Relaxed structures: Ga2AlSb3

In Ga2AlSb3, every Sb atom was replaced by P or As. Each began in the structure of Ga2AlSb3, and the atoms and the lattice relaxed within its symmetry.

Ga2AlSb3 (F222), relaxed in PBEsol (VASP):
{"group": "F222", "cell": {"a": 3.081, "b": 7.7, "c": 23.145}, "sites": [["Al", "4c", 0.25, 0.25, 0.25], ["Ga", "8h", 0.25, 0.25, 0.583], ["Sb", "4a", 0, 0, 0], ["Sb", "8g", 0, 0, 0.3316]]}

Ga2AlP3 (F222), unstable to distortion according to a learned potential, relaxed in PBEsol (VASP):
{"group": "F222", "cell": {"a": 2.79, "b": 6.765, "c": 20.344}, "sites": [["Al", "4c", 0.25, 0.25, 0.25], ["Ga", "8h", 0.25, 0.25, 0.5834], ["P", "4a", 0, 0, 0], ["P", "8g", 0, 0, 0.3308]]}

Ga2AlAs3 (F222), held on the lattice of Ga2AlSb3, relaxed in PBEsol (VASP):
{"group": "F222", "cell": {"a": 3.081, "b": 7.7, "c": 23.146}, "sites": [["Al", "4c", 0.25, 0.25, 0.25], ["As", "4a", 0, 0, 0], ["As", "8g", 0, 0, 0.3238], ["Ga", "8h", 0.25, 0.25, 0.581]]}
